Relaxed structures: SnSi5C6

The amount of Sb in SnSi5C6 was varied, by putting it in place of one Si atom (site 2 of 3) in cells of 48 and 12 atoms. In each cell the atoms and the lattice relaxed.

Sb substituting for Si (site 2 of 3) in SnSi5C6 (R3), 5% Sb, relaxed in r2SCAN (VASP):
{"group": "R3", "cell": {"a": 11.001, "c": 15.667}, "sites": [["C", "3a", 0, 0, 0.1221], ["C", "3a", 0, 0, 0.4746], ["C", "3a", 0, 0, 0.8016], ["C", "9b", 0.0004, 0.6846, 0.6217], ["C", "9b", 0.0008, 0.5004, 0.122], ["C", "9b", 0.0009, 0.5013, 0.4601], ["C", "9b", 0.0033, 0.1849, 0.6237], ["C", "9b", 0.015, 0.1791, 0.284], ["C", "9b", 0.1672, 0.3348, 0.1338], ["C", "9b", 0.1686, 0.0208, 0.9551], ["Sb", "3a", 0, 0, 0.3373], ["Si", "3a", 0, 0, 0.9969], ["Si", "9b", 0.0004, 0.5013, 0.3344], ["Si", "9b", 0.0013, 0.1671, 0.1642], ["Si", "9b", 0.0014, 0.671, 0.5004], ["Si", "9b", 0.0021, 0.1738, 0.5039], ["Si", "9b", 0.1679, 0.3374, 0.3313], ["Si", "9b", 0.1681, 0.0046, 0.8339], ["Sn", "3a", 0, 0, 0.6664], ["Sn", "9b", 0.0063, 0.504, 0.6652]]}

Sb substituting for Si (site 2 of 3) in SnSi5C6 (R3), 5% Sb, relaxed in PBEsol (VASP):
{"group": "R3", "cell": {"a": 10.996, "c": 15.659}, "sites": [["C", "3a", 0, 0, 0.1219], ["C", "3a", 0, 0, 0.4744], ["C", "3a", 0, 0, 0.8016], ["C", "9b", 0.0005, 0.6843, 0.6217], ["C", "9b", 0.0008, 0.5004, 0.1219], ["C", "9b", 0.0011, 0.5014, 0.4601], ["C", "9b", 0.0034, 0.1846, 0.6237], ["C", "9b", 0.0146, 0.179, 0.284], ["C", "9b", 0.1672, 0.3347, 0.1339], ["C", "9b", 0.1688, 0.0207, 0.955], ["Sb", "3a", 0, 0, 0.3376], ["Si", "3a", 0, 0, 0.9969], ["Si", "9b", 0.0004, 0.5014, 0.3348], ["Si", "9b", 0.0009, 0.1667, 0.1639], ["Si", "9b", 0.0016, 0.6708, 0.5003], ["Si", "9b", 0.0024, 0.1738, 0.5037], ["Si", "9b", 0.1681, 0.3374, 0.3314], ["Si", "9b", 0.1683, 0.0044, 0.8338], ["Sn", "3a", 0, 0, 0.6666], ["Sn", "9b", 0.0064, 0.5041, 0.6654]]}

Sb substituting for Si (site 2 of 3) in SnSi5C6 (R3), 20% Sb, relaxed in r2SCAN (VASP):
12
Lattice="2.7956 4.8421 0 2.7956 -4.8421 0 -2.7956 -1.614 -5.3979" pbc="T T T"
Sn 0 -3.228 -5.375
Si 2.796 -1.614 -5.362
C 0.885 -5.008 -4.593
C 1.099 -1.572 -4.593
C 0.812 1.738 -4.593
Si 0.968 -1.582 -2.717
Si 3.738 -0.047 -2.717
Si 0.886 1.629 -2.717
C 2.796 1.614 -2.272
C 2.796 -1.614 -2.133
C 0 0 -1.985
Sb 2.796 1.614 -0.078

Sb substituting for Si (site 2 of 3) in SnSi5C6 (R3), 20% Sb, relaxed in PBEsol (VASP):
12
Lattice="2.7917 4.8353 0 2.7917 -4.8353 0 -2.7917 -1.6118 -5.3852" pbc="T T T"
Sn 0 -3.224 -5.367
Si 2.792 -1.612 -5.36
C 0.884 -4.999 -4.584
C 1.095 -1.571 -4.584
C 0.813 1.734 -4.584
Si 0.964 -1.576 -2.706
Si 3.737 -0.047 -2.706
Si 0.883 1.622 -2.706
C 2.792 1.612 -2.257
C 2.792 -1.612 -2.128
C 0 0 -1.976
Sb 2.792 1.612 -0.084
